Crystal record: WNi3Ru (Cm)

WNi3Ru was modelled from WNi4 (I4/m) by replacing 25% of the Ni by Ru in an ordered pattern.

We optimised the atoms and lattice with plane-wave r2SCAN in VASP, keeping the symmetry. For comparison we relaxed it with PBEsol (VASP) and the machine-learned potential PET-OMat-S.

Computing times, on virtual CPUs of a shared AMD EPYC server
Method | k-points | One run
r2SCAN (VASP) | 12×12×12 | not given
r2SCAN (GPAW) | 12×12×12 | 20 min on 8 CPUs
PBEsol (VASP) | 12×12×12 | not given
PET-OMat-S | n/a | under 1 s on 1 CPU
One run is the wall time to compute the 5-atom cell from scratch, at fixed geometry with those k-points, plus any analysis of its bands, orbitals and charges, which differs between methods.

The properties listed below are for a state with no moment on Ni. The density of states is a broadened average over interpolated bands, and can be 20% or more from the value at the Fermi level itself.

Monoclinic, Cm (No. 8), with a = 8.212 Å, b = 3.608 Å, c = 5.775 Å, β = 134.7°
Ru 2a (0.402, 0, 0.203)
Ni 2a (0.597, 0, 0.790), 2a (0.199, 0, 0.600), 2a (0.805, 0, 0.411)
W 2a (0.997, 0, 0.997)

Formation energy (eV/atom): r2SCAN gives 0.025, PBEsol gives −0.024, PET-OMat-S gives −0.025
Volume per atom (Å³): r2SCAN gives 12.17, PBEsol gives 12.02, PET-OMat-S gives 12.42
Bulk modulus (GPa): PET-OMat-S gives 241
Density of states within 0.4 eV of E_F (states/eV per atom): r2SCAN gives 1.18, PBEsol gives 1.22

It has no band gap in r2SCAN, and the states at the Fermi level are mainly Ni d and Ru d.

At 0 K, PET-OMat-S finds no imaginary vibration in a supercell of 40 atoms. In r2SCAN it is unstable against its elements.